Relaxed structures: LaPt2Zn

In LaPt2Zn, one Zn atom in 6 (site 1 of 3) was replaced by Al or In. All runs used one cell of 24 atoms, in which the atoms and the lattice relaxed.

Al substituting for Zn (site 1 of 3) in LaPt2Zn (P63/mmc), 1 in 6, relaxed in PBEsol (VASP):
{"group": "P-6m2", "cell": {"a": 5.562, "c": 16.511}, "sites": [["Al", "1b", 0, 0, 0.5], ["La", "1d", "1/3", "2/3", 0.5], ["La", "1e", "2/3", "1/3", 0], ["La", "2h", "1/3", "2/3", 0.2904], ["La", "2i", "2/3", "1/3", 0.2092], ["Pt", "6n", 0.1673, 0.3345, 0.1237], ["Pt", "6n", 0.3346, 0.1673, 0.3782], ["Zn", "1a", 0, 0, 0], ["Zn", "1c", "1/3", "2/3", 0], ["Zn", "1f", "2/3", "1/3", 0.5], ["Zn", "2g", 0, 0, 0.2508]]}

In substituting for Zn (site 1 of 3) in LaPt2Zn (P63/mmc), 1 in 6, relaxed in PBEsol (VASP):
{"group": "P-6m2", "cell": {"a": 5.57, "c": 16.738}, "sites": [["In", "1b", 0, 0, 0.5], ["La", "1d", "1/3", "2/3", 0.5], ["La", "1e", "2/3", "1/3", 0], ["La", "2h", "1/3", "2/3", 0.2878], ["La", "2i", "2/3", "1/3", 0.2057], ["Pt", "6n", 0.1673, 0.3345, 0.1216], ["Pt", "6n", 0.3395, 0.1697, 0.3703], ["Zn", "1a", 0, 0, 0], ["Zn", "1c", "1/3", "2/3", 0], ["Zn", "1f", "2/3", "1/3", 0.5], ["Zn", "2g", 0, 0, 0.2473]]}
